Orthorhombic SrYGa2 from first principles

This crystal was built from SrCaGa2 (Amm2) by replacing Ca by Y.

The geometry is from PBEsol (our DFT code, 420 eV cutoff) under symmetry constraints.

Computing times, on virtual CPUs of a shared AMD EPYC server
Method | k-points | One run
PBEsol (our DFT code) | 9×10×10 | 49 s on 1 CPU
SCAN+rVV10 (VASP) | 9×10×10 | not given
MS2 (GPAW) | 9×10×10 | not given
HSE06 (our DFT code) | 7×8×8 | 74 s on 4 CPUs
One run is the wall time to compute the 4-atom cell from scratch, at fixed geometry with those k-points, plus any analysis of its bands, orbitals and charges, which differs between methods.

The plasma energy is the unscreened one, from the bands' slopes on the Fermi surface, which was sampled on a fine grid of its own, and not on the k-mesh. It is not the plasmon's energy, which is shifted by transitions between bands. Among metals that have been measured, Drude fits to optical data mostly come within 10% of such values for simple and noble metals. They are up to about 40% lower for transition metals and their compounds, and lower still for strongly correlated ones. The mean over directions is a root mean square. The resistivity is only the part that phonons cause in a perfect, ordered crystal, by the Boltzmann equation with harmonic phonons and no thermal expansion. In tests, half of 74 compounds measured 1.1 to 2 times r2SCAN's value, or 1.2 to 2.1 times PBEsol's, in part from their defects. A quarter measured more, carbides often several times as much, and a few about a third less than was computed. The mean over directions is the inverse of the mean conductivity, and is near a polycrystal's value.

The crystal is orthorhombic (Amm2). Its primitive cell in JSON:
{"lattice_angstrom": [[4.16, 0.0, 0.0], [0.0, 2.175, 5.8446], [0.0, -2.175, 5.8446]], "species": ["Y", "Ga", "Ga", "Sr"], "fractional": [[0.5, 0.722, 0.722], [0.0, 0.2749, 0.2749], [0.5, 0.4084, 0.4084], [0.0, 0.9991, 0.9991]]}

At 0 K, PBEsol finds no imaginary vibration in a supercell of 192 atoms.

Method | Formation energy (eV/atom) | Volume per atom (Å³) | Resistivity from phonons at 300 K (mean over directions), in μΩ cm | Drude plasma energy (mean over directions), in eV
PBEsol | −0.479 | 26.44 | 78 | 2.25

It has no band gap in PBEsol, and the states at the Fermi level are mainly Ga p and Y d. It has none in HSE06 either. The machine-learned potential MACE-MPA-0 has no result, as it relaxes the parent to another structure.